Relaxed structures from a DFT study of Se on O's site in ZrO2 (Pca21)

They can include metastable forms and reference structures, such as a clean host or a free molecule. Learned potentials proposed many of the starting structures, and made any amorphous part.

A periodic cell (O63SeZr32, charge +3, net moment 1 μB), relaxed in DD-RSH-CAM:
96
Lattice="10.5722 0 0 5.2861 -10.1442 0 5.2861 0 -10.1948" pbc="T T T"
Zr 16.031 -8.961 -10.193
Zr 13.387 -6.277 -10.19
Zr 8.116 -1.189 -10.179
O 12.052 -10.053 -8.957
O 14.734 -10.003 -8.877
O 19.964 -9.951 -8.947
O 11.999 -5.275 -8.851
O 17.303 -5.26 -8.91
O 9.297 -4.866 -8.918
O 14.661 -4.912 -8.905
O 12.018 -0.225 -8.907
O 16.65 -7.905 -8.411
O 13.884 -7.334 -8.431
O 11.272 -2.946 -8.368
O 6.007 -2.808 -8.44
O 8.629 -2.166 -8.36
O 13.943 -2.179 -8.423
Se 10.427 -8.279 -8.182
O 8.868 -7.397 -8.249
Zr 7.688 -3.835 -7.659
Zr 15.684 -6.251 -7.624
Zr 13.106 -3.84 -7.613
Zr 10.428 -1.265 -7.617
Zr 5.132 -1.222 -7.569
Zr 18.162 -9.063 -7.541
Zr 13.269 -9.037 -7.545
Zr 10.402 -5.804 -7.461
O 6.468 -5.232 -6.37
O 14.405 -4.933 -6.356
O 6.53 -0.187 -6.363
O 11.719 -0.138 -6.36
O 9.088 -10.002 -6.345
O 14.449 -10.032 -6.319
O 11.797 -5.092 -6.27
O 9.097 -4.772 -6.33
O 12.481 -7.893 -5.935
O 15.106 -7.341 -5.906
O 7.171 -2.853 -5.874
O 12.493 -2.779 -5.873
O 4.561 -2.249 -5.89
O 7.184 -7.923 -5.816
O 9.882 -7.122 -5.759
O 9.859 -2.199 -5.805
Zr 10.758 -8.903 -5.12
Zr 8.102 -6.267 -5.059
Zr 13.387 -6.263 -5.059
Zr 5.458 -3.897 -5.066
Zr 8.071 -1.231 -5.062
Zr 16.006 -8.942 -5.016
Zr 10.756 -3.786 -4.963
Zr 13.401 -1.196 -5.048
O 12.053 -0.147 -3.851
O 9.427 -9.965 -3.811
O 14.66 -10.007 -3.817
O 6.748 -5.249 -3.801
O 12.064 -5.215 -3.775
O 9.396 -4.904 -3.79
O 14.693 -4.927 -3.807
O 6.744 -0.14 -3.825
O 13.986 -7.318 -3.356
O 11.337 -7.904 -3.349
O 8.67 -7.287 -3.305
O 6.053 -2.847 -3.314
O 11.37 -2.843 -3.265
O 8.686 -2.266 -3.32
O 3.423 -2.22 -3.308
O 6.008 -7.984 -3.22
Zr 7.852 -8.978 -2.58
Zr 13.046 -8.942 -2.566
Zr 10.396 -1.229 -2.587
Zr 5.145 -6.266 -2.534
Zr 10.425 -6.267 -2.545
Zr 7.779 -3.915 -2.534
Zr 13.104 -3.868 -2.518
Zr 5.157 -1.187 -2.542
O 1.282 -0.287 -1.362
O 14.425 -10.022 -1.33
O 11.792 -5.249 -1.256
O 3.852 -4.924 -1.27
O 9.138 -4.918 -1.255
O 6.505 -0.159 -1.269
O 9.155 -9.979 -1.249
O 6.489 -5.242 -1.244
O 7.174 -7.934 -0.794
O 12.488 -7.917 -0.766
O 4.5 -7.302 -0.798
O 9.838 -7.303 -0.766
O 9.835 -2.225 -0.782
O 1.946 -2.888 -0.707
O 7.186 -2.865 -0.75
O 4.558 -2.223 -0.744
Zr 5.469 -9.032 -0.383
Zr 13.33 -6.216 -0.068
Zr 5.449 -3.888 -0.007
Zr 10.729 -3.881 -0.012
Zr 8.074 -1.234 -0.032

A periodic cell (O63SeZr32, charge +2), relaxed in DD-RSH-CAM:
96
Lattice="10.5722 0 0 5.2861 -10.1442 0 5.2861 0 -10.1948" pbc="T T T"
Zr 18.657 -6.261 -10.182
Zr 16.003 -3.914 -10.177
O 19.988 -9.941 -8.979
O 6.739 -0.238 -8.975
O 14.733 -9.979 -8.869
O 17.317 -5.222 -8.884
O 11.996 -5.135 -8.928
O 14.646 -5.102 -8.9
O 9.27 -4.692 -8.908
O 12.07 -0.127 -8.922
O 13.194 -7.512 -8.503
O 16.548 -7.876 -8.427
Se 11.395 -7.78 -8.354
O 8.761 -7.211 -8.38
O 5.957 -2.88 -8.385
O 11.3 -2.844 -8.404
O 13.952 -2.226 -8.435
O 8.622 -2.086 -8.293
Zr 18.352 -8.906 -7.655
Zr 5.109 -1.163 -7.681
Zr 15.819 -6.185 -7.551
Zr 13.079 -3.869 -7.612
Zr 7.682 -3.752 -7.633
Zr 10.508 -1.224 -7.592
Zr 13.203 -9.35 -7.514
Zr 10.201 -5.786 -7.492
O 9.174 -9.924 -6.418
O 14.401 -4.921 -6.353
O 6.536 -0.249 -6.373
O 11.832 -0.114 -6.391
O 14.522 -10.084 -6.259
O 6.457 -5.171 -6.328
O 11.747 -5.151 -6.327
O 9.012 -4.773 -6.257
O 15.103 -7.348 -5.975
O 7.195 -7.862 -5.912
O 12.503 -2.802 -5.873
O 4.559 -2.196 -5.895
O 9.849 -7.177 -5.789
O 7.181 -2.836 -5.809
O 9.9 -2.23 -5.796
O 12.574 -8.034 -5.748
Zr 16.055 -8.956 -5.085
Zr 10.775 -8.884 -5.122
Zr 13.391 -6.301 -5.079
Zr 13.43 -1.163 -5.113
Zr 8.09 -6.277 -5.007
Zr 5.425 -3.824 -5.039
Zr 10.781 -3.83 -4.972
Zr 8.114 -1.256 -5.002
O 12.06 -0.157 -3.866
O 9.418 -9.967 -3.845
O 14.701 -9.996 -3.795
O 6.754 -5.213 -3.794
O 12.084 -5.236 -3.782
O 9.426 -4.921 -3.763
O 14.701 -4.934 -3.799
O 6.758 -0.157 -3.813
O 6.054 -7.916 -3.379
O 13.987 -7.313 -3.353
O 11.306 -7.924 -3.297
O 8.672 -7.282 -3.274
O 11.372 -2.869 -3.256
O 6.049 -2.828 -3.294
O 8.711 -2.266 -3.302
O 3.417 -2.233 -3.332
Zr 7.808 -8.974 -2.576
Zr 13.054 -8.942 -2.57
Zr 5.145 -1.159 -2.552
Zr 10.426 -1.233 -2.573
Zr 5.134 -6.3 -2.549
Zr 10.438 -6.272 -2.508
Zr 7.779 -3.895 -2.539
Zr 13.116 -3.889 -2.51
O 1.241 -0.243 -1.363
O 9.135 -9.98 -1.267
O 14.393 -10.045 -1.326
O 6.495 -5.252 -1.27
O 9.122 -4.893 -1.252
O 6.489 -0.154 -1.272
O 11.769 -5.242 -1.239
O 3.867 -4.949 -1.246
O 7.12 -7.937 -0.883
O 4.493 -7.371 -0.855
O 12.466 -7.903 -0.768
O 7.199 -2.857 -0.77
O 4.564 -2.213 -0.761
O 9.867 -2.227 -0.753
O 9.772 -7.298 -0.713
O 1.942 -2.898 -0.699
Zr 5.393 -9.093 -0.274
Zr 8.013 -6.239 -0.098
Zr 10.752 -8.947 -0.003
Zr 5.472 -3.854 -0.018
Zr 2.833 -1.222 -0.012
Zr 8.083 -1.207 -0.003

A periodic cell (O63SeZr32, charge +1, net moment 1 μB), relaxed in DD-RSH-CAM:
96
Lattice="10.5722 0 0 5.2861 -10.1442 0 5.2861 0 -10.1948" pbc="T T T"
Zr 13.356 -6.299 -10.177
O 19.951 -10.043 -9.03
O 6.788 -0.154 -8.981
O 14.734 -10.01 -8.902
O 11.991 -5.209 -8.885
O 17.276 -5.245 -8.917
O 14.649 -4.94 -8.904
O 9.272 -4.745 -8.94
O 12.044 -0.173 -8.928
O 16.597 -7.925 -8.405
O 13.867 -7.352 -8.398
O 11.285 -2.895 -8.388
O 5.984 -2.835 -8.429
O 13.943 -2.219 -8.421
O 8.658 -7.207 -8.327
O 8.638 -2.15 -8.337
Se 10.898 -8.04 -8.122
Zr 7.664 -3.81 -7.659
Zr 5.145 -1.15 -7.664
Zr 13.25 -9.117 -7.598
Zr 18.313 -8.962 -7.638
Zr 15.692 -6.258 -7.622
Zr 13.094 -3.853 -7.617
Zr 10.472 -1.233 -7.619
Zr 10.306 -5.75 -7.514
O 9.159 -9.957 -6.408
O 6.44 -5.212 -6.37
O 14.388 -4.925 -6.356
O 6.576 -0.229 -6.38
O 11.807 -0.131 -6.397
O 14.499 -10.02 -6.337
O 11.76 -5.113 -6.298
O 9.036 -4.761 -6.297
O 7.227 -7.92 -5.852
O 15.157 -7.303 -5.864
O 12.501 -2.789 -5.86
O 4.57 -2.214 -5.9
O 12.587 -7.983 -5.772
O 7.18 -2.851 -5.845
O 9.886 -2.188 -5.805
O 9.874 -7.111 -5.687
Zr 10.783 -8.883 -5.158
Zr 16.055 -8.955 -5.078
Zr 13.395 -6.273 -5.058
Zr 5.444 -3.865 -5.074
Zr 8.09 -1.215 -5.078
Zr 13.427 -1.164 -5.108
Zr 8.093 -6.268 -5.049
Zr 10.757 -3.802 -4.973
O 12.052 -0.155 -3.863
O 9.417 -9.952 -3.849
O 14.672 -9.987 -3.838
O 6.75 -5.227 -3.804
O 12.066 -5.217 -3.788
O 9.402 -4.894 -3.769
O 14.696 -4.92 -3.805
O 6.744 -0.153 -3.833
O 6.024 -7.956 -3.289
O 11.308 -7.922 -3.308
O 8.637 -7.266 -3.253
O 13.967 -7.291 -3.309
O 11.357 -2.853 -3.261
O 6.038 -2.844 -3.303
O 8.679 -2.254 -3.327
O 3.406 -2.217 -3.328
Zr 7.816 -8.973 -2.569
Zr 13.04 -8.943 -2.582
Zr 5.144 -1.168 -2.571
Zr 10.396 -1.217 -2.597
Zr 5.138 -6.279 -2.538
Zr 10.412 -6.272 -2.533
Zr 7.78 -3.905 -2.532
Zr 13.104 -3.88 -2.521
O 14.408 -10.024 -1.351
O 1.233 -0.249 -1.363
O 9.137 -9.989 -1.273
O 6.485 -5.262 -1.256
O 11.771 -5.247 -1.263
O 3.852 -4.943 -1.265
O 6.494 -0.162 -1.284
O 9.116 -4.93 -1.242
O 7.164 -7.967 -0.77
O 12.485 -7.927 -0.758
O 4.516 -7.337 -0.803
O 7.202 -2.877 -0.755
O 4.571 -2.229 -0.777
O 9.848 -2.235 -0.795
O 9.827 -7.303 -0.741
O 1.946 -2.897 -0.717
Zr 5.406 -9.075 -0.249
Zr 10.751 -8.962 -0.006
Zr 13.355 -6.254 -0.009
Zr 5.471 -3.872 -0.032
Zr 10.713 -3.906 -0.009
Zr 2.832 -1.222 -0.002
Zr 8.095 -1.206 -0.01

A periodic cell (O63SeZr32), relaxed in DD-RSH-CAM:
96
Lattice="10.5722 0 0 5.2861 -10.1442 0 5.2861 0 -10.1948" pbc="T T T"
Zr 13.352 -6.301 -10.168
Zr 18.623 -6.262 -10.171
O 19.928 -10.064 -9.038
O 6.798 -0.203 -8.979
O 14.74 -10.026 -8.915
O 11.977 -5.225 -8.891
O 17.239 -5.213 -8.926
O 14.631 -4.928 -8.903
O 9.276 -4.751 -8.933
O 12.049 -0.157 -8.925
O 16.567 -7.944 -8.398
O 13.949 -7.338 -8.409
O 11.296 -2.878 -8.406
O 5.982 -2.829 -8.412
O 13.941 -2.231 -8.418
O 8.507 -7.12 -8.34
O 8.649 -2.167 -8.34
Se 11.026 -8.114 -8.032
Zr 18.345 -8.91 -7.656
Zr 7.67 -3.813 -7.652
Zr 5.151 -1.13 -7.664
Zr 13.299 -9.09 -7.621
Zr 15.693 -6.258 -7.63
Zr 13.078 -3.867 -7.627
Zr 10.482 -1.228 -7.615
Zr 10.271 -5.854 -7.534
O 9.15 -9.97 -6.406
O 6.44 -5.217 -6.364
O 14.383 -4.929 -6.356
O 6.597 -0.264 -6.365
O 11.817 -0.137 -6.396
O 14.52 -10.027 -6.325
O 11.74 -5.148 -6.319
O 9.043 -4.79 -6.305
O 15.162 -7.302 -5.859
O 12.495 -2.808 -5.865
O 4.572 -2.211 -5.887
O 7.232 -7.929 -5.843
O 7.192 -2.87 -5.828
O 9.884 -2.206 -5.811
O 12.622 -8.013 -5.688
O 9.856 -7.121 -5.649
Zr 10.792 -8.895 -5.172
Zr 16.057 -8.964 -5.085
Zr 5.44 -3.866 -5.076
Zr 8.092 -1.209 -5.085
Zr 13.417 -1.169 -5.117
Zr 8.078 -6.265 -5.044
Zr 13.397 -6.277 -5.049
Zr 10.752 -3.832 -4.998
O 9.405 -9.954 -3.855
O 12.046 -0.16 -3.861
O 14.669 -9.987 -3.832
O 6.736 -5.227 -3.794
O 12.059 -5.224 -3.793
O 9.391 -4.892 -3.769
O 14.691 -4.922 -3.803
O 6.734 -0.165 -3.826
O 6.013 -7.952 -3.29
O 11.291 -7.931 -3.292
O 13.957 -7.282 -3.277
O 11.338 -2.857 -3.272
O 6.024 -2.848 -3.299
O 3.391 -2.22 -3.324
O 8.665 -2.247 -3.316
O 8.614 -7.26 -3.234
Zr 7.795 -8.973 -2.561
Zr 13.031 -8.949 -2.582
Zr 5.132 -1.169 -2.576
Zr 10.39 -1.21 -2.584
Zr 5.126 -6.284 -2.521
Zr 10.399 -6.279 -2.532
Zr 7.77 -3.901 -2.528
Zr 13.088 -3.886 -2.517
O 1.218 -0.238 -1.355
O 9.128 -9.993 -1.277
O 14.396 -10.013 -1.339
O 6.473 -5.263 -1.253
O 11.743 -5.238 -1.267
O 3.841 -4.939 -1.26
O 6.481 -0.169 -1.282
O 9.097 -4.935 -1.238
O 7.171 -7.967 -0.76
O 12.48 -7.933 -0.756
O 4.525 -7.329 -0.763
O 7.197 -2.885 -0.754
O 4.569 -2.234 -0.78
O 9.839 -2.233 -0.793
O 9.829 -7.303 -0.744
O 1.931 -2.894 -0.723
Zr 5.401 -9.067 -0.205
Zr 10.754 -8.959 -0.002
Zr 5.46 -3.879 -0.026
Zr 10.697 -3.901 0
Zr 2.826 -1.229 -0.001
Zr 8.083 -1.203 -0.004

A periodic cell (O63SeZr32, charge -1, net moment 1 μB), relaxed in DD-RSH-CAM:
96
Lattice="10.5722 0 0 5.2861 -10.1442 0 5.2861 0 -10.1948" pbc="T T T"
Zr 13.339 -6.305 -10.157
Zr 18.637 -6.27 -10.165
Zr 15.987 -3.909 -10.181
Zr 8.122 -1.248 -10.176
O 19.935 -10.081 -9.042
O 6.787 -0.21 -8.981
O 14.735 -10.02 -8.918
O 11.996 -5.192 -8.907
O 17.222 -5.239 -8.927
O 14.634 -4.935 -8.898
O 9.227 -4.653 -8.936
O 12.05 -0.161 -8.931
O 16.55 -7.962 -8.394
O 13.945 -7.332 -8.395
O 8.482 -7.142 -8.367
O 11.293 -2.875 -8.392
O 5.988 -2.843 -8.405
O 13.946 -2.237 -8.42
O 8.637 -2.135 -8.301
Se 11.029 -8.082 -8.062
Zr 18.346 -8.914 -7.659
Zr 5.158 -1.139 -7.669
Zr 13.283 -9.094 -7.623
Zr 15.7 -6.264 -7.636
Zr 7.693 -3.858 -7.631
Zr 13.077 -3.875 -7.623
Zr 10.468 -1.234 -7.605
Zr 10.222 -5.84 -7.527
O 9.156 -9.964 -6.406
O 6.459 -5.223 -6.362
O 14.414 -4.914 -6.359
O 6.595 -0.26 -6.369
O 11.821 -0.131 -6.396
O 14.52 -10.008 -6.322
O 11.797 -5.156 -6.312
O 9.059 -4.697 -6.208
O 7.229 -7.919 -5.85
O 12.497 -2.799 -5.867
O 4.569 -2.206 -5.882
O 15.164 -7.29 -5.85
O 7.173 -2.854 -5.804
O 9.902 -2.173 -5.785
O 12.616 -8.013 -5.693
O 9.847 -7.12 -5.647
Zr 10.792 -8.892 -5.177
Zr 16.058 -8.96 -5.09
Zr 13.388 -6.262 -5.073
Zr 5.446 -3.861 -5.079
Zr 8.098 -1.21 -5.087
Zr 13.414 -1.166 -5.12
Zr 8.087 -6.254 -5.041
Zr 10.751 -3.866 -5.022
O 9.404 -9.957 -3.852
O 12.044 -0.161 -3.862
O 14.673 -9.985 -3.828
O 6.73 -5.225 -3.796
O 12.052 -5.236 -3.786
O 14.678 -4.919 -3.811
O 6.733 -0.166 -3.828
O 9.394 -4.901 -3.732
O 6.013 -7.955 -3.293
O 11.281 -7.938 -3.292
O 13.945 -7.283 -3.292
O 6.011 -2.857 -3.285
O 11.332 -2.868 -3.272
O 3.381 -2.22 -3.319
O 8.652 -2.247 -3.305
O 8.608 -7.266 -3.226
Zr 7.792 -8.98 -2.556
Zr 13.03 -8.947 -2.584
Zr 5.126 -1.176 -2.569
Zr 10.388 -1.224 -2.588
Zr 5.113 -6.288 -2.535
Zr 10.396 -6.286 -2.517
Zr 7.769 -3.907 -2.522
Zr 13.077 -3.891 -2.517
O 1.213 -0.249 -1.357
O 9.124 -10.002 -1.273
O 14.384 -10.029 -1.341
O 6.469 -5.285 -1.26
O 11.74 -5.237 -1.265
O 3.846 -4.952 -1.269
O 6.476 -0.175 -1.284
O 9.088 -4.941 -1.22
O 7.172 -7.979 -0.758
O 12.468 -7.93 -0.769
O 4.513 -7.359 -0.799
O 7.195 -2.891 -0.755
O 4.571 -2.24 -0.769
O 9.842 -2.243 -0.792
O 9.825 -7.309 -0.734
O 1.934 -2.9 -0.72
Zr 5.397 -9.081 -0.206
Zr 10.751 -8.967 -0.001
Zr 5.459 -3.909 -0.012
Zr 8.08 -1.215 -0.003

A periodic cell (O63SeZr32, charge -2), relaxed in DD-RSH-CAM:
96
Lattice="10.5722 0 0 5.2861 -10.1442 0 5.2861 0 -10.1948" pbc="T T T"
Zr 16.039 -8.961 -10.152
Zr 13.357 -6.317 -10.185
Zr 18.63 -6.249 -10.188
Zr 15.967 -3.916 -10.192
Zr 13.277 -1.324 -10.045
O 17.453 -10.11 -8.967
O 19.99 -10.119 -9.021
O 14.629 -4.974 -8.953
O 9.28 -4.698 -8.983
O 6.831 -0.225 -8.97
O 14.777 -10.082 -8.901
O 11.945 -5.155 -8.922
O 17.244 -5.215 -8.934
O 11.582 -2.5 -8.853
O 16.566 -7.897 -8.377
O 13.954 -7.365 -8.426
O 8.52 -7.083 -8.358
O 6.016 -2.846 -8.413
O 14.009 -2.259 -8.34
O 8.69 -2.204 -8.32
Se 11.065 -8.061 -8.057
Zr 18.384 -8.857 -7.654
Zr 7.68 -3.85 -7.656
Zr 5.166 -1.157 -7.654
Zr 13.303 -9.123 -7.632
Zr 15.676 -6.236 -7.643
Zr 12.911 -3.858 -7.566
Zr 10.33 -5.742 -7.538
Zr 10.476 -1.436 -7.496
O 9.171 -9.944 -6.407
O 6.455 -5.233 -6.386
O 14.421 -4.896 -6.375
O 6.605 -0.269 -6.37
O 11.824 -0.165 -6.412
O 14.523 -10.038 -6.314
O 9.019 -4.826 -6.278
O 11.902 -5.39 -6.234
O 15.162 -7.306 -5.86
O 4.581 -2.18 -5.852
O 7.22 -7.95 -5.83
O 7.186 -2.876 -5.846
O 12.484 -2.782 -5.846
O 12.654 -8.072 -5.662
O 9.836 -2.161 -5.686
O 9.85 -7.146 -5.625
Zr 10.809 -8.879 -5.18
Zr 16.046 -9.001 -5.102
Zr 13.413 -6.29 -5.062
Zr 5.418 -3.88 -5.111
Zr 10.773 -3.891 -5.118
Zr 8.066 -1.201 -5.061
Zr 13.425 -1.125 -5.121
Zr 8.076 -6.289 -5.045
O 9.397 -9.951 -3.855
O 12.039 -0.15 -3.868
O 14.655 -9.989 -3.807
O 6.703 -5.253 -3.83
O 12.045 -5.226 -3.771
O 9.375 -4.91 -3.795
O 14.672 -4.933 -3.825
O 6.716 -0.171 -3.804
O 5.992 -2.859 -3.352
O 5.995 -7.961 -3.3
O 11.276 -7.935 -3.289
O 13.94 -7.299 -3.251
O 11.315 -2.851 -3.279
O 3.364 -2.21 -3.344
O 8.622 -2.243 -3.303
O 8.595 -7.264 -3.219
Zr 7.774 -8.976 -2.555
Zr 7.766 -3.929 -2.595
Zr 10.341 -1.256 -2.563
Zr 5.124 -1.177 -2.589
Zr 13.019 -8.97 -2.537
Zr 5.099 -6.297 -2.54
Zr 10.399 -6.271 -2.548
Zr 13.049 -3.861 -2.534
O 1.182 -0.248 -1.352
O 9.086 -10.003 -1.273
O 14.34 -10.042 -1.299
O 6.468 -5.285 -1.278
O 11.726 -5.231 -1.264
O 3.828 -4.948 -1.297
O 9.082 -4.947 -1.267
O 6.408 -0.161 -1.267
O 7.198 -2.886 -0.929
O 4.525 -2.263 -0.856
O 7.155 -7.984 -0.769
O 12.462 -7.903 -0.766
O 4.516 -7.346 -0.774
O 9.815 -2.258 -0.76
O 9.815 -7.304 -0.744
O 1.92 -2.888 -0.722
Zr 5.364 -9.094 -0.186
Zr 5.492 -3.854 -0.093
Zr 2.846 -1.232 -0.002

A periodic cell (O63SeZr32, charge -3, net moment 1 μB), relaxed in DD-RSH-CAM:
96
Lattice="10.5722 0 0 5.2861 -10.1442 0 5.2861 0 -10.1948" pbc="T T T"
Zr 13.345 -6.314 -10.174
Zr 18.644 -6.253 -10.179
Zr 15.972 -3.917 -10.188
Zr 8.141 -1.242 -10.185
Zr 16.038 -8.963 -10.149
Zr 13.283 -1.329 -10.045
O 17.478 -10.092 -8.996
O 20.01 -10.125 -9.02
O 11.97 -5.124 -8.95
O 14.636 -4.974 -8.951
O 9.257 -4.659 -8.986
O 6.831 -0.221 -8.974
O 14.776 -10.075 -8.906
O 17.236 -5.231 -8.938
O 11.587 -2.493 -8.844
O 16.552 -7.907 -8.371
O 13.955 -7.358 -8.418
O 8.493 -7.1 -8.368
O 6.02 -2.852 -8.416
O 14.027 -2.255 -8.354
O 8.683 -2.184 -8.299
Se 11.066 -8.018 -8.071
Zr 18.385 -8.854 -7.657
Zr 7.7 -3.879 -7.656
Zr 5.18 -1.163 -7.657
Zr 13.299 -9.124 -7.631
Zr 15.686 -6.232 -7.649
Zr 12.93 -3.865 -7.574
Zr 10.337 -5.708 -7.46
Zr 10.475 -1.469 -7.463
O 9.176 -9.932 -6.411
O 6.456 -5.243 -6.387
O 14.482 -4.862 -6.372
O 6.607 -0.259 -6.372
O 11.824 -0.148 -6.423
O 14.524 -10.039 -6.309
O 12.048 -5.378 -6.279
O 8.929 -4.759 -6.222
O 15.169 -7.302 -5.858
O 12.446 -2.74 -5.894
O 4.569 -2.169 -5.852
O 7.224 -7.95 -5.826
O 7.155 -2.848 -5.848
O 12.658 -8.073 -5.656
O 9.84 -2.164 -5.667
O 9.86 -7.111 -5.611
Zr 10.815 -8.866 -5.184
Zr 10.751 -3.969 -5.18
Zr 16.043 -9.002 -5.107
Zr 13.443 -6.279 -5.073
Zr 5.425 -3.873 -5.123
Zr 8.068 -1.205 -5.064
Zr 13.418 -1.126 -5.136
Zr 8.062 -6.28 -5.038
O 9.393 -9.953 -3.857
O 12.034 -0.157 -3.877
O 14.658 -9.993 -3.805
O 12.032 -5.264 -3.774
O 6.694 -5.248 -3.829
O 9.362 -4.929 -3.768
O 14.665 -4.932 -3.826
O 6.715 -0.175 -3.809
O 3.353 -2.215 -3.351
O 5.995 -7.962 -3.304
O 11.266 -7.95 -3.284
O 5.982 -2.861 -3.342
O 11.311 -2.874 -3.258
O 8.61 -2.243 -3.295
O 8.59 -7.276 -3.213
O 13.94 -7.308 -3.248
Zr 7.769 -8.983 -2.558
Zr 7.764 -3.933 -2.587
Zr 10.345 -1.274 -2.571
Zr 5.117 -1.181 -2.591
Zr 13.017 -8.974 -2.536
Zr 5.09 -6.301 -2.543
Zr 10.397 -6.278 -2.543
Zr 13.028 -3.871 -2.547
O 1.178 -0.255 -1.359
O 9.078 -10.011 -1.277
O 14.333 -10.048 -1.295
O 6.461 -5.295 -1.283
O 11.722 -5.226 -1.266
O 3.83 -4.956 -1.301
O 9.073 -4.951 -1.255
O 6.399 -0.159 -1.277
O 7.197 -2.89 -0.922
O 7.158 -7.989 -0.771
O 12.459 -7.895 -0.773
O 4.516 -7.357 -0.781
O 4.531 -2.262 -0.846
O 9.818 -2.265 -0.765
O 9.814 -7.308 -0.737
O 1.929 -2.893 -0.717
Zr 5.365 -9.104 -0.187
Zr 5.486 -3.874 -0.079

A periodic cell (O63SeZr32, charge -4), relaxed in DD-RSH-CAM:
96
Lattice="10.5722 0 0 5.2861 -10.1442 0 5.2861 0 -10.1948" pbc="T T T"
Zr 16.023 -8.962 -10.177
Zr 13.374 -6.252 -10.171
Zr 18.623 -6.221 -10.184
Zr 15.98 -3.884 -10.187
Zr 8.153 -1.217 -10.184
Zr 13.284 -1.325 -10.049
O 17.434 -10.115 -8.998
O 19.972 -10.127 -9.031
O 9.273 -4.688 -8.953
O 14.768 -10.075 -8.902
O 11.921 -5.151 -8.895
O 17.231 -5.207 -8.904
O 14.618 -4.947 -8.935
O 6.842 -0.21 -8.916
O 11.547 -2.52 -8.837
O 16.555 -7.891 -8.421
O 13.921 -7.34 -8.424
O 8.51 -7.065 -8.374
O 5.999 -2.836 -8.389
O 13.978 -2.257 -8.32
O 8.677 -2.212 -8.27
Se 11.027 -8.044 -8.055
Zr 18.422 -8.866 -7.735
Zr 15.669 -6.234 -7.657
Zr 5.154 -1.142 -7.654
Zr 13.284 -9.091 -7.624
Zr 7.659 -3.859 -7.604
Zr 10.275 -5.747 -7.479
Zr 12.879 -3.852 -7.54
Zr 10.451 -1.466 -7.479
O 9.153 -9.953 -6.428
O 6.376 -5.218 -6.361
O 14.375 -4.894 -6.362
O 6.58 -0.25 -6.351
O 11.824 -0.183 -6.429
O 14.513 -10.05 -6.341
O 11.868 -5.393 -6.197
O 8.949 -4.87 -6.225
O 17.802 -7.959 -5.999
O 15.116 -7.337 -5.944
O 7.174 -2.846 -5.837
O 12.467 -2.781 -5.823
O 4.558 -2.177 -5.846
O 9.83 -2.162 -5.655
O 12.641 -8.058 -5.65
O 9.802 -7.165 -5.564
Zr 16.074 -8.975 -5.191
Zr 10.788 -8.873 -5.168
Zr 5.414 -3.87 -5.059
Zr 10.757 -3.891 -5.068
Zr 8.062 -1.177 -5.06
Zr 13.425 -1.114 -5.116
Zr 13.425 -6.274 -5.048
Zr 7.972 -6.419 -4.896
O 9.402 -9.981 -3.907
O 14.637 -9.916 -3.854
O 11.961 -0.129 -3.855
O 6.787 -5.085 -3.838
O 14.714 -4.974 -3.811
O 9.417 -4.911 -3.756
O 6.719 -0.152 -3.8
O 6.251 -7.612 -3.744
O 12.077 -5.217 -3.745
O 11.3 -7.93 -3.276
O 6.001 -2.79 -3.334
O 3.358 -2.211 -3.345
O 8.652 -2.18 -3.293
O 13.986 -7.325 -3.244
O 11.32 -2.823 -3.243
O 8.63 -7.258 -3.113
Zr 7.82 -3.865 -2.589
Zr 5.102 -1.128 -2.592
Zr 10.385 -1.113 -2.559
Zr 13.037 -8.984 -2.534
Zr 7.556 -8.937 -2.455
Zr 10.408 -6.28 -2.523
Zr 13.05 -3.844 -2.506
Zr 5.112 -6.439 -2.45
O 14.31 -10.094 -1.286
O 9.113 -9.958 -1.276
O 6.494 -5.298 -1.272
O 3.856 -4.925 -1.289
O 9.108 -4.908 -1.252
O 6.416 -0.163 -1.282
O 11.74 -5.235 -1.247
O 1.324 -0.436 -1.226
O 7.197 -2.898 -0.899
O 4.53 -2.252 -0.85
O 12.473 -7.903 -0.772
O 7.18 -7.941 -0.689
O 4.484 -7.279 -0.684
O 9.842 -7.255 -0.694
O 1.964 -2.951 -0.659
O 9.827 -2.254 -0.736
Zr 5.416 -9.095 -0.252
Zr 5.48 -3.876 -0.104
